Computed properties of Nb9Te4Se2 (C2/m)

Nb9Te4Se2 was built from Nb3Te2 (I4/mmm) by replacing 33.3% of the Te by Se in an ordered pattern.

The geometry is from r2SCAN+D3(BJ) (VASP, 450 eV cutoff) under symmetry constraints. Values from rev-vdW-DF2 (VASP) follow a separate relaxation.

Computing times, on virtual CPUs of a shared Intel Xeon server
Method | k-points | One run
r2SCAN+D3(BJ) (VASP) | 7×7×7 | 6.8 min on 16 CPUs
rev-vdW-DF2 (VASP) | 7×7×7 | 2.9 min on 16 CPUs
One run is the wall time to compute the 15-atom cell from scratch, at fixed geometry with those k-points, plus any analysis of its bands, orbitals and charges, which differs between methods.

The density of states is a broadened average over interpolated bands, and can be 20% or more from the value at the Fermi level itself. The k-mesh alone can make changes of about 3% in the density of states, so its trend here is hardly resolved. A review of the runs doubts the density of states, as the average over energy may be far from the value at the Fermi level itself, and can even change the other way.

The crystal is monoclinic (C2/m). Its primitive cell in extended XYZ format, in Å:
15
Lattice="4.8873 0 0 2.4437 0.0208 7.3398 -2.4437 -8.935 -0.0248" pbc="T T T"
Nb 0 -0.042 0.003
Nb 0 -8.886 2.419
Nb 4.887 0.014 4.893
Nb 2.444 -1.555 0.037
Nb 4.887 -1.516 2.453
Nb 2.444 -1.512 4.868
Nb 2.444 -7.373 2.384
Nb 0 -7.395 4.893
Nb 2.444 -7.391 7.309
Se 4.887 -6.221 7.308
Se 2.444 -2.686 2.454
Te 0 -5.902 2.394
Te 2.444 -5.921 4.872
Te 4.887 -2.986 4.89
Te 0 -3.027 0.028

Property | r2SCAN+D3(BJ) | rev-vdW-DF2
Formation energy (eV/atom) | −0.510 | −0.433
Volume per atom (Å³) | 21.37 | 21.51
Density of states within 0.4 eV of E_F (states/eV per atom) | 0.52 | 0.56

It has no band gap in r2SCAN+D3(BJ), and the states at the Fermi level are mainly Nb d.

Its r2SCAN+D3(BJ) energy of mixing from Nb3Te2 and Nb3Se2 in the I4/mmm structure is +4 meV/atom.